Relaxed structures: Mo2CuAl5

One point defect at a time was put into Mo2CuAl5: Cu vacancy; Al-on-Mo antisite (next to 12 Al). The perfect cell has 32 atoms. Its lattice was held, and the atoms relaxed.

Mo2CuAl5 (P4/mmm), relaxed in PBE (VASP):
{"group": "P4/mmm", "cell": {"a": 3.779, "c": 8.284}, "sites": [["Al", "1c", 0.5, 0.5, 0], ["Al", "4i", 0, 0.5, 0.262], ["Cu", "1b", 0, 0, 0.5], ["Mo", "1a", 0, 0, 0], ["Mo", "1d", 0.5, 0.5, 0.5]]}

A neutral Cu vacancy in Mo2CuAl5 (P4/mmm), 32-atom cell, relaxed in PBE (VASP):
{"group": "I4/mmm", "cell": {"a": 7.559, "c": 16.569}, "sites": [["Al", "8f", 0.25, 0.25, 0.25], ["Al", "16n", 0, 0.2482, 0.1179], ["Al", "16n", 0, 0.2506, 0.3813], ["Cu", "2b", 0, 0, 0.5], ["Cu", "4c", 0, 0.5, 0], ["Mo", "4d", 0, 0.5, 0.25], ["Mo", "4e", 0, 0, 0.2497], ["Mo", "8h", 0.2486, 0.2486, 0]]}

A neutral Al-on-Mo antisite (next to 12 Al) in Mo2CuAl5 (P4/mmm), 32-atom cell, relaxed in PBE (VASP):
{"group": "I4/mmm", "cell": {"a": 7.559, "c": 16.569}, "sites": [["Al", "2a", 0, 0, 0], ["Al", "8h", 0.2475, 0.2475, 0.5], ["Al", "16n", 0, 0.2462, 0.369], ["Al", "16n", 0, 0.258, 0.131], ["Cu", "4d", 0, 0.5, 0.25], ["Cu", "4e", 0, 0, 0.2406], ["Mo", "2b", 0, 0, 0.5], ["Mo", "4c", 0, 0.5, 0], ["Mo", "8f", 0.25, 0.25, 0.25]]}
